Relaxed structures: Ba3HfTi2O9

Biaxial strain was applied to Ba3HfTi2O9 in the (100) plane. Positive strain is tensile. The atoms and the rest of the lattice relaxed, so that the only stress is the imposed one.

Ba3HfTi2O9 (Pmm2), -2.4% biaxial strain in the (100) plane, relaxed in PBE (VASP):
{"group": "Pmm2", "cell": {"a": 4.148, "b": 11.839, "c": 4.082}, "sites": [["Ba", "1d", 0.5, 0.5, 0.4133], ["Ba", "2h", 0.5, 0.1741, 0.4209], ["Hf", "1a", 0, 0, 0.9285], ["O", "1a", 0, 0, 0.4306], ["O", "1b", 0, 0.5, 0.9458], ["O", "1c", 0.5, 0, 0.9287], ["O", "2g", 0, 0.1751, 0.9409], ["O", "2g", 0, 0.3367, 0.4478], ["O", "2h", 0.5, 0.3364, 0.9287], ["Ti", "2g", 0, 0.3369, 0.8982]]}

Ba3HfTi2O9 (Pmm2), -1.2% biaxial strain in the (100) plane, relaxed in PBE (VASP):
{"group": "Pmm2", "cell": {"a": 4.116, "b": 11.985, "c": 4.133}, "sites": [["Ba", "1d", 0.5, 0.5, 0.4113], ["Ba", "2h", 0.5, 0.174, 0.4195], ["Hf", "1a", 0, 0, 0.9275], ["O", "1a", 0, 0, 0.4301], ["O", "1b", 0, 0.5, 0.9446], ["O", "1c", 0.5, 0, 0.9291], ["O", "2g", 0, 0.1749, 0.9396], ["O", "2g", 0, 0.3367, 0.4526], ["O", "2h", 0.5, 0.3364, 0.9315], ["Ti", "2g", 0, 0.3368, 0.8956]]}

Ba3HfTi2O9 (Pmm2), +1.2% biaxial strain in the (100) plane, relaxed in PBE (VASP):
{"group": "Pmm2", "cell": {"a": 4.057, "b": 12.276, "c": 4.233}, "sites": [["Ba", "1d", 0.5, 0.5, 0.4054], ["Ba", "2h", 0.5, 0.1736, 0.4146], ["Hf", "1a", 0, 0, 0.9236], ["O", "1a", 0, 0, 0.43], ["O", "1b", 0, 0.5, 0.9421], ["O", "1c", 0.5, 0, 0.9335], ["O", "2g", 0, 0.1744, 0.9367], ["O", "2g", 0, 0.3365, 0.4623], ["O", "2h", 0.5, 0.3363, 0.9385], ["Ti", "2g", 0, 0.3366, 0.8906]]}

Ba3HfTi2O9 (Pmm2), +2.4% biaxial strain in the (100) plane, relaxed in PBE (VASP):
{"group": "Pmm2", "cell": {"a": 4.027, "b": 12.422, "c": 4.283}, "sites": [["Ba", "1d", 0.5, 0.5, 0.4008], ["Ba", "2h", 0.5, 0.1734, 0.4087], ["Hf", "1a", 0, 0, 0.9179], ["O", "1a", 0, 0, 0.4344], ["O", "1b", 0, 0.5, 0.9399], ["O", "1c", 0.5, 0, 0.9474], ["O", "2g", 0, 0.174, 0.9349], ["O", "2g", 0, 0.3364, 0.4664], ["O", "2h", 0.5, 0.3362, 0.9422], ["Ti", "2g", 0, 0.3364, 0.8876]]}

Ba3HfTi2O9 (Pmm2), +2.4% biaxial strain in the (100) plane, other dimensions held, relaxed in PBE (VASP):
{"group": "Pmm2", "cell": {"a": 4.086, "b": 12.422, "c": 4.283}, "sites": [["Ba", "1d", 0.5, 0.5, 0.4002], ["Ba", "2h", 0.5, 0.1734, 0.41], ["Hf", "1a", 0, 0, 0.9208], ["O", "1a", 0, 0, 0.4322], ["O", "1b", 0, 0.5, 0.9427], ["O", "1c", 0.5, 0, 0.9378], ["O", "2g", 0, 0.1741, 0.9369], ["O", "2g", 0, 0.3365, 0.4678], ["O", "2h", 0.5, 0.3361, 0.9404], ["Ti", "2g", 0, 0.3365, 0.8881]]}
